CrMn2S3 (C2/m)

CrMn2S3 was built from CrMn2Te3 (C2/m; itself made from MnTe by substitution) by replacing Te by S.

We optimised the atoms and lattice with plane-wave PBEsol, keeping the symmetry. We then ran the hybrid HSE06 on the result. For comparison we relaxed it with the machine-learned potential MACE-MPA-0.

Computing times, on virtual CPUs of a shared Intel Xeon (Granite Rapids) server
Method | k-points | One run
PBEsol | 9×6×4 | 94 s on 8 CPUs
r2SCAN | 9×6×4 | 91 s on 8 CPUs
HSE06 | 5×3×2 | 11 min on 4 CPUs
MACE-MPA-0 | n/a | under 1 s on 1 CPU
One run is the wall time to compute the 12-atom cell from scratch, at fixed geometry with those k-points, plus any analysis of its bands, orbitals and charges, which differs between methods.

The formation energy's elemental references include antiferromagnetic fcc Mn and the S8 molecule. Bulk CrMn2S3 was computed with one antiparallel order, which can lower its symmetry. At its relaxed geometry under PBEsol, the parallel order ends about 190 meV per magnetic atom higher, and no other order was tried.

The crystal is monoclinic (C2/m). Its primitive cell in extended XYZ format, in Å:
12
Lattice="0 3.3081 0 0.0018 0 5.6705 8.5847 1.6541 0.0033" pbc="T T T"
Cr 2.836 1.654 2.836
Cr 5.751 3.308 2.837
Mn 2.849 1.654 0.006
Mn 0 0 0
Mn 0.001 0 2.835
Mn 5.738 3.308 5.668
S 0.96 1.654 4.254
S 1.911 3.308 1.435
S 6.675 1.654 4.238
S 7.626 3.308 1.419
S 3.818 3.308 4.217
S 4.769 1.654 1.457

Formation energy (eV/atom): PBEsol gives −0.614, MACE-MPA-0 gives −0.520
Spin moment per atom (μB): PBEsol gives 0.11, HSE06 gives 0.17
Volume per atom (Å³): PBEsol gives 13.42, MACE-MPA-0 gives 16.34
Bulk modulus (GPa): MACE-MPA-0 gives 47

It has no band gap in PBEsol, and the states at the Fermi level are mainly Mn d and Cr d.

At 0 K, MACE-MPA-0 finds no imaginary vibration in a supercell of 48 atoms.